In2GaNSb2 (P3m1)

This crystal was modelled from In2GaAsSb2 (P3m1; itself made from InSb by substitution) by replacing As by N.

Method
PBE: plane-wave DFT, gave the structure
PET-OMat-S: machine-learned potential, relaxed for itself

Computing times, on virtual CPUs of a shared Intel Xeon (Granite Rapids) server
Method | k-points | One run
PBE | 9×9×3 | 46 s on 1 CPU
HSE06 | 5×5×2 | 3.5 min on 1 CPU
PET-OMat-S | n/a | under 1 s on 1 CPU
One run is the wall time to compute the 6-atom cell from scratch, at fixed geometry with those k-points, plus any analysis of its bands, orbitals and charges, which differs between methods.

The density of states is a broadened average over interpolated bands, and can be 20% or more from the value at the Fermi level itself.

Properties
Property | PBE | PET-OMat-S
Formation energy (eV/atom) | 0.206 | 0.181
Volume per atom (Å³) | 26.97 | 26.93
Bulk modulus (GPa) | 48 | 46
Density of states at E_F (states/eV per atom) | 0.21 | n/a
Shear modulus (GPa) | 20 | 17
Debye temperature from elasticity (K) | 206 | 192
Highest phonon at Γ (cm⁻¹) | 474 | 470

It has no band gap in PBE.

Stability
At 0 K, PBE finds no imaginary vibration at the zone centre. In PBE it is unstable against its elements.

Structure
Trigonal, P3m1 (No. 156), with a = 4.195 Å, c = 10.619 Å
Ga 1a (0, 0, 0.0010)
N 1c (2/3, 1/3, 0.4161)
In 1c (2/3, 1/3, 0.6192), 1b (1/3, 2/3, 0.3695)
Sb 1a (0, 0, 0.7497), 1b (1/3, 2/3, 0.0945)